Relaxed structures: ZrMo3S5Te3

In ZrMo3S5Te3, every Zr atom was replaced by Ti, Sn or Hf. Each began in the structure of ZrMo3S5Te3, and the atoms and the lattice relaxed within its symmetry.

TiMo3S5Te3 (P3m1), relaxed in r2SCAN+D3(BJ):
{"group": "P3m1", "cell": {"a": 3.331, "c": 25.825}, "sites": [["Mo", "1b", "1/3", "2/3", 0.3627], ["Mo", "1c", "2/3", "1/3", 0.1323], ["Mo", "1c", "2/3", "1/3", 0.6173], ["S", "1b", "1/3", "2/3", 0.074], ["S", "1b", "1/3", "2/3", 0.1906], ["S", "1b", "1/3", "2/3", 0.5604], ["S", "1c", "2/3", "1/3", 0.3062], ["S", "1c", "2/3", "1/3", 0.8148], ["Te", "1b", "1/3", "2/3", 0.6909], ["Te", "1c", "2/3", "1/3", 0.4365], ["Te", "1c", "2/3", "1/3", 0.9457], ["Ti", "1b", "1/3", "2/3", 0.8686]]}

TiMo3S5Te3 (P3m1), relaxed in rVV10:
{"group": "P3m1", "cell": {"a": 3.383, "c": 26.034}, "sites": [["Mo", "1b", "1/3", "2/3", 0.3622], ["Mo", "1c", "2/3", "1/3", 0.1324], ["Mo", "1c", "2/3", "1/3", 0.617], ["S", "1b", "1/3", "2/3", 0.0737], ["S", "1b", "1/3", "2/3", 0.1911], ["S", "1b", "1/3", "2/3", 0.5599], ["S", "1c", "2/3", "1/3", 0.3055], ["S", "1c", "2/3", "1/3", 0.8148], ["Te", "1b", "1/3", "2/3", 0.6915], ["Te", "1c", "2/3", "1/3", 0.4368], ["Te", "1c", "2/3", "1/3", 0.9466], ["Ti", "1b", "1/3", "2/3", 0.8684]]}

TiMo3S5Te3 (P3m1), relaxed in HSE06+D3(BJ):
{"group": "P3m1", "cell": {"a": 3.262, "c": 24.839}, "sites": [["Mo", "1b", "1/3", "2/3", 0.3632], ["Mo", "1c", "2/3", "1/3", 0.1315], ["Mo", "1c", "2/3", "1/3", 0.617], ["S", "1b", "1/3", "2/3", 0.071], ["S", "1b", "1/3", "2/3", 0.1921], ["S", "1b", "1/3", "2/3", 0.5579], ["S", "1c", "2/3", "1/3", 0.3044], ["S", "1c", "2/3", "1/3", 0.8126], ["Te", "1b", "1/3", "2/3", 0.6934], ["Te", "1c", "2/3", "1/3", 0.4397], ["Te", "1c", "2/3", "1/3", 0.9483], ["Ti", "1b", "1/3", "2/3", 0.8689]]}

SnMo3S5Te3 (P3m1), unstable to distortion according to a learned potential, relaxed in rVV10:
{"group": "P3m1", "cell": {"a": 3.38, "c": 27.904}, "sites": [["Mo", "1b", "1/3", "2/3", 0.3661], ["Mo", "1c", "2/3", "1/3", 0.1522], ["Mo", "1c", "2/3", "1/3", 0.6024], ["S", "1b", "1/3", "2/3", 0.0972], ["S", "1b", "1/3", "2/3", 0.2067], ["S", "1b", "1/3", "2/3", 0.5494], ["S", "1c", "2/3", "1/3", 0.3133], ["S", "1c", "2/3", "1/3", 0.785], ["Sn", "1b", "1/3", "2/3", 0.8448], ["Te", "1b", "1/3", "2/3", 0.6722], ["Te", "1c", "2/3", "1/3", 0.4358], ["Te", "1c", "2/3", "1/3", 0.975]]}

SnMo3S5Te3 (P3m1), unstable to distortion according to a learned potential, relaxed in HSE06+D3(BJ):
{"group": "P3m1", "cell": {"a": 3.251, "c": 26.584}, "sites": [["Mo", "1b", "1/3", "2/3", 0.3671], ["Mo", "1c", "2/3", "1/3", 0.1515], ["Mo", "1c", "2/3", "1/3", 0.6026], ["S", "1b", "1/3", "2/3", 0.0946], ["S", "1b", "1/3", "2/3", 0.2079], ["S", "1b", "1/3", "2/3", 0.5477], ["S", "1c", "2/3", "1/3", 0.3124], ["S", "1c", "2/3", "1/3", 0.7836], ["Sn", "1b", "1/3", "2/3", 0.8458], ["Te", "1b", "1/3", "2/3", 0.6746], ["Te", "1c", "2/3", "1/3", 0.439], ["Te", "1c", "2/3", "1/3", 0.9731]]}

HfMo3S5Te3 (P3m1), spin-polarized, relaxed in rVV10 (doubtful: two programs disagree under rVV10):
{"group": "P3m1", "cell": {"a": 3.4, "c": 26.307}, "sites": [["Hf", "1b", "1/3", "2/3", 0.8679], ["Mo", "1b", "1/3", "2/3", 0.3624], ["Mo", "1c", "2/3", "1/3", 0.1354], ["Mo", "1c", "2/3", "1/3", 0.614], ["S", "1b", "1/3", "2/3", 0.0776], ["S", "1b", "1/3", "2/3", 0.1933], ["S", "1b", "1/3", "2/3", 0.5576], ["S", "1c", "2/3", "1/3", 0.3064], ["S", "1c", "2/3", "1/3", 0.8088], ["Te", "1b", "1/3", "2/3", 0.6873], ["Te", "1c", "2/3", "1/3", 0.4359], ["Te", "1c", "2/3", "1/3", 0.9533]]}

HfMo3S5Te3 (P3m1), spin-polarized, relaxed in HSE06+D3(BJ):
{"group": "P3m1", "cell": {"a": 3.269, "c": 25.215}, "sites": [["Hf", "1b", "1/3", "2/3", 0.8663], ["Mo", "1b", "1/3", "2/3", 0.3638], ["Mo", "1c", "2/3", "1/3", 0.1356], ["Mo", "1c", "2/3", "1/3", 0.6134], ["S", "1b", "1/3", "2/3", 0.0761], ["S", "1b", "1/3", "2/3", 0.1952], ["S", "1b", "1/3", "2/3", 0.5553], ["S", "1c", "2/3", "1/3", 0.3059], ["S", "1c", "2/3", "1/3", 0.8043], ["Te", "1b", "1/3", "2/3", 0.6885], ["Te", "1c", "2/3", "1/3", 0.439], ["Te", "1c", "2/3", "1/3", 0.9566]]}
